Relaxed structures: TiNb2AlC2

In TiNb2AlC2, every Ti atom was replaced by Mo or W. Each began in the structure of TiNb2AlC2, and the atoms and the lattice relaxed within its symmetry.

MoNb2AlC2 (P3m1), relaxed in PBEsol:
{"group": "P3m1", "cell": {"a": 3.066, "c": 18.953}, "sites": [["Al", "1a", 0, 0, 0.2493], ["Al", "1a", 0, 0, 0.7472], ["C", "1b", "1/3", "2/3", 0.0658], ["C", "1b", "1/3", "2/3", 0.4336], ["C", "1c", "2/3", "1/3", 0.5735], ["C", "1c", "2/3", "1/3", 0.9312], ["Mo", "1a", 0, 0, 0.9985], ["Mo", "1b", "1/3", "2/3", 0.6335], ["Nb", "1a", 0, 0, 0.5027], ["Nb", "1b", "1/3", "2/3", 0.8671], ["Nb", "1c", "2/3", "1/3", 0.13], ["Nb", "1c", "2/3", "1/3", 0.3676]]}
